Relaxed structures: MgZnSe2

Biaxial strain was applied to MgZnSe2 in the (100) plane. Positive strain is tensile. Indices refer to the conventional cell of the ordered crystal (P-4m2). On the cubic axes of the simpler crystal in which Mg and Zn aren't told apart, (100) is of the type {110}. The atoms and the rest of the lattice relaxed, so that the only stress is the imposed one.

MgZnSe2 (P-4m2), -0.5% biaxial strain in the (100) plane, relaxed in PBE (VASP):
{"group": "Pmm2", "cell": {"a": 4.12, "b": 4.158, "c": 5.858}, "sites": [["Mg", "1a", 0, 0, 0.9992], ["Se", "1b", 0, 0.5, 0.7393], ["Se", "1c", 0.5, 0, 0.2623], ["Zn", "1d", 0.5, 0.5, 0.4992]]}

MgZnSe2 (P-4m2), +0.5% biaxial strain in the (100) plane, relaxed in PBE (VASP):
{"group": "Pmm2", "cell": {"a": 4.125, "b": 4.161, "c": 5.917}, "sites": [["Mg", "1a", 0, 0, 0.9992], ["Se", "1b", 0, 0.5, 0.7391], ["Se", "1c", 0.5, 0, 0.2623], ["Zn", "1d", 0.5, 0.5, 0.4994]]}

MgZnSe2 (P-4m2), +1% biaxial strain in the (100) plane, relaxed in PBE (VASP):
{"group": "Pmm2", "cell": {"a": 4.11, "b": 4.182, "c": 5.946}, "sites": [["Mg", "1a", 0, 0, 0.9985], ["Se", "1b", 0, 0.5, 0.7398], ["Se", "1c", 0.5, 0, 0.263], ["Zn", "1d", 0.5, 0.5, 0.4988]]}

MgZnSe2 (P-4m2), +1% biaxial strain in the (100) plane, other dimensions held, relaxed in PBE (VASP):
{"group": "Pmm2", "cell": {"a": 4.141, "b": 4.182, "c": 5.946}, "sites": [["Mg", "1a", 0, 0, 0.9992], ["Se", "1b", 0, 0.5, 0.7391], ["Se", "1c", 0.5, 0, 0.2624], ["Zn", "1d", 0.5, 0.5, 0.4993]]}
